Relaxed structures: CdTe

Films of CdTe were cut with (001), (010), (100) or (110) faces. Each has the bulk's composition, and bare surfaces. The in-plane lattice was held at the bulk's, and all atoms relaxed.

The (010) surface of CdTe (Pnma), 9.5 Å film, relaxed in HSE06 (VASP):
16
Lattice="8.0451 0 0 0 7.5196 0 0 0 20.1047" pbc="T T F"
Te 0.345 1.507 6.184
Te 3.677 5.267 6.184
Cd 2.641 2.795 6.914
Cd 1.382 6.555 6.914
Cd 7.191 1.068 8.722
Cd 4.877 4.827 8.722
Te 4.466 1.923 8.938
Te 7.601 5.683 8.938
Te 0.444 1.837 11.166
Te 3.579 5.596 11.166
Cd 3.168 2.692 11.382
Cd 0.854 6.452 11.382
Cd 6.663 0.965 13.19
Cd 5.404 4.725 13.19
Te 4.368 2.253 13.921
Te 7.7 6.012 13.921

The (010) surface of CdTe (Pnma), 9.5 Å film, relaxed in PBEsol (GPAW):
16
Lattice="7.6702 0 0 0 7.0661 0 0 0 20.1047" pbc="T T F"
Te 0.1 1.627 6.197
Te 3.735 5.16 6.197
Cd 2.356 2.915 6.955
Cd 1.479 6.448 6.955
Cd 6.775 0.976 8.745
Cd 4.731 4.509 8.745
Te 4.021 1.657 8.915
Te 7.484 5.19 8.915
Te 0.186 1.876 11.19
Te 3.649 5.409 11.19
Cd 2.94 2.557 11.36
Cd 0.895 6.09 11.36
Cd 6.191 0.618 13.15
Cd 5.314 4.151 13.15
Te 3.936 1.906 13.907
Te 7.57 5.439 13.907

The (010) surface of CdTe (Pnma), 9.5 Å film, relaxed in r2SCAN (VASP):
16
Lattice="7.9135 0 0 0 7.3179 0 0 0 20.1047" pbc="T T F"
Te 0.219 1.603 6.166
Te 3.738 5.262 6.166
Cd 2.521 2.877 6.902
Cd 1.436 6.536 6.902
Cd 7.034 1.036 8.731
Cd 4.836 4.695 8.731
Te 4.273 1.789 8.908
Te 7.597 5.448 8.908
Te 0.316 1.87 11.197
Te 3.641 5.529 11.197
Cd 3.078 2.623 11.373
Cd 0.879 6.282 11.373
Cd 6.478 0.782 13.202
Cd 5.392 4.441 13.202
Te 4.176 2.056 13.938
Te 7.695 5.715 13.938

The (100) surface of CdTe (Pnma), 14.1 Å film, relaxed in HSE06 (VASP):
16
Lattice="4.8133 0 0 0 8.0451 0 0 0 25.4369" pbc="T T F"
Te 3.61 3.249 6.855
Te 1.203 7.272 7.212
Cd 1.203 4.431 7.651
Cd 3.61 0.692 7.935
Cd 1.203 7.2 10.063
Te 3.61 0.36 10.944
Te 1.203 4.438 10.908
Cd 3.61 3.066 11.585
Cd 1.203 4.979 13.852
Te 3.61 3.607 14.529
Te 1.203 7.685 14.493
Cd 3.61 0.845 15.374
Cd 1.203 7.353 17.501
Cd 3.61 3.615 17.786
Te 3.61 0.773 18.225
Te 1.203 4.796 18.582

The (100) surface of CdTe (Pnma), 14.1 Å film, relaxed in PBEsol (GPAW):
16
Lattice="4.7366 0 0 0 7.6702 0 0 0 25.4369" pbc="T T F"
Te 3.552 3.005 7.045
Te 1.184 6.859 7.183
Cd 1.184 4.115 7.929
Cd 3.552 0.503 8.138
Cd 1.184 6.819 9.989
Te 1.184 4.104 10.962
Te 3.552 0.05 11.183
Cd 3.552 2.757 11.634
Cd 1.184 4.913 13.803
Te 1.184 7.621 14.254
Te 3.552 3.566 14.475
Cd 3.552 0.852 15.447
Cd 1.184 7.167 17.299
Cd 3.552 3.556 17.508
Te 3.552 0.811 18.254
Te 1.184 4.665 18.392

The (100) surface of CdTe (Pnma), 14.1 Å film, relaxed in r2SCAN (VASP):
16
Lattice="4.8215 0 0 0 7.9135 0 0 0 25.4369" pbc="T T F"
Te 3.616 3.177 6.878
Te 1.205 7.14 7.17
Cd 1.205 4.315 7.723
Cd 3.616 0.641 7.985
Cd 1.205 7.05 10.013
Te 1.205 4.292 10.901
Te 3.616 0.238 11.013
Cd 3.616 2.947 11.626
Cd 1.205 4.966 13.811
Te 1.205 7.675 14.424
Te 3.616 3.622 14.536
Cd 3.616 0.864 15.423
Cd 1.205 7.273 17.452
Cd 3.616 3.599 17.714
Te 3.616 0.773 18.267
Te 1.205 4.736 18.559

The (110) surface of CdTe (Pnma), 7.9 Å film, relaxed in HSE06 (VASP):
16
Lattice="8.9253 0 0 0 8.0451 0 0 0 20.6832" pbc="T T F"
Te 2.523 3.665 6.696
Cd 2.886 0.99 7.273
Cd 4.556 4.659 8.23
Te 4.914 7.45 8.315
Te 0.449 0.18 8.384
Cd 0.727 2.954 8.894
Te 6.709 3.484 9.575
Cd 2.352 7.171 10.135
Cd 5.949 0.874 10.549
Te 1.592 4.561 11.108
Cd 7.574 5.091 11.789
Te 7.852 7.866 12.3
Te 3.387 0.595 12.368
Cd 3.745 3.386 12.453
Cd 5.415 7.055 13.41
Te 5.778 4.38 13.987

The (110) surface of CdTe (Pnma), 7.9 Å film, relaxed in PBEsol (GPAW):
16
Lattice="8.5068 0 0 0 7.6702 0 0 0 20.6832" pbc="T T F"
Te 2.087 3.628 6.669
Cd 2.664 1.043 7.347
Te 4.784 7.2 8.204
Te 0.285 0.009 8.375
Cd 3.845 4.582 8.528
Cd 0.398 2.776 8.822
Te 6.164 3.474 9.722
Cd 2.245 6.901 10.144
Cd 5.667 0.769 10.539
Te 1.748 4.197 10.962
Cd 7.514 4.895 11.861
Cd 4.067 3.088 12.155
Te 7.627 7.661 12.308
Te 3.127 0.47 12.479
Cd 5.248 6.627 13.336
Te 5.825 4.042 14.015

The (110) surface of CdTe (Pnma), 7.9 Å film, relaxed in r2SCAN (VASP):
16
Lattice="8.7632 0 0 0 7.9135 0 0 0 20.6832" pbc="T T F"
Te 2.319 3.686 6.656
Cd 2.801 1.041 7.309
Te 4.899 7.398 8.229
Te 0.371 0.099 8.349
Cd 4.2 4.674 8.394
Cd 0.547 2.892 8.834
Te 6.451 3.511 9.651
Cd 2.282 7.092 10.15
Cd 5.869 0.822 10.533
Te 1.699 4.403 11.032
Cd 7.603 5.021 11.849
Cd 3.95 3.24 12.289
Te 7.78 7.815 12.334
Te 3.252 0.516 12.454
Cd 5.349 6.873 13.374
Te 5.831 4.228 14.027
